Monoclinic YSc3Te8 from first principles

YSc3Te8 was derived from ScTe2 (Immm) by replacing 25% of the Sc by Y in an ordered pattern.

The geometry is from r2SCAN (VASP, 450 eV cutoff) under symmetry constraints. Values from PBEsol (VASP) and the machine-learned potential PET-MAD-S 1.6 follow a separate relaxation.

Computing times, on virtual CPUs of a shared Intel Xeon server
Method | k-points | One run
r2SCAN (VASP) | 6×5×6 | 3.2 min on 12 CPUs
PBEsol (VASP) | 6×5×6 | 2.6 min on 6 CPUs
PET-MAD-S 1.6 | n/a | under 1 s on 1 CPU
One run is the wall time to compute the 12-atom cell from scratch, at fixed geometry with those k-points, plus any analysis of its bands, orbitals and charges, which differs between methods.

The density of states is a broadened average over interpolated bands, and can be 20% or more from the value at the Fermi level itself.

Property | r2SCAN | PBEsol | PET-MAD-S 1.6
Formation energy (eV/atom) | −1.188 | −1.065 | −1.193
Volume per atom (Å³) | 28.44 | 26.79 | 28.24
Bulk modulus (GPa) | n/a | n/a | 44
Density of states within 0.4 eV of E_F (states/eV per atom) | 0.34 | 0.37 | n/a

It has no band gap in r2SCAN, and the states at the Fermi level are mainly Te p and Sc d.

At 0 K, PET-MAD-S 1.6 finds no imaginary vibration at the zone centre. Its r2SCAN energy of mixing from ScTe2 and YTe2 in the Immm structure is +8 meV/atom.

The crystal is monoclinic (C2). Its primitive cell in POSCAR format:
YSc3Te8
1.0
5.9441 4.0353 0
-5.9974 4.116 0
-2.972 -2.0176 7.0124
Y Sc Te
1 3 8
Direct
0.1359 0.5 0.2718
0.6367 0 0.2733
0.3633 0 0.7266
0.8634 0.5 0.7268
0.1287 0.8768 0.9987
0.6171 0.3697 0.9919
0.3747 0.6303 0.9919
0.8699 0.1232 0.9987
0.5492 0.7586 0.5781
0.0288 0.2414 0.5781
0.9627 0.753 0.4322
0.4695 0.247 0.4322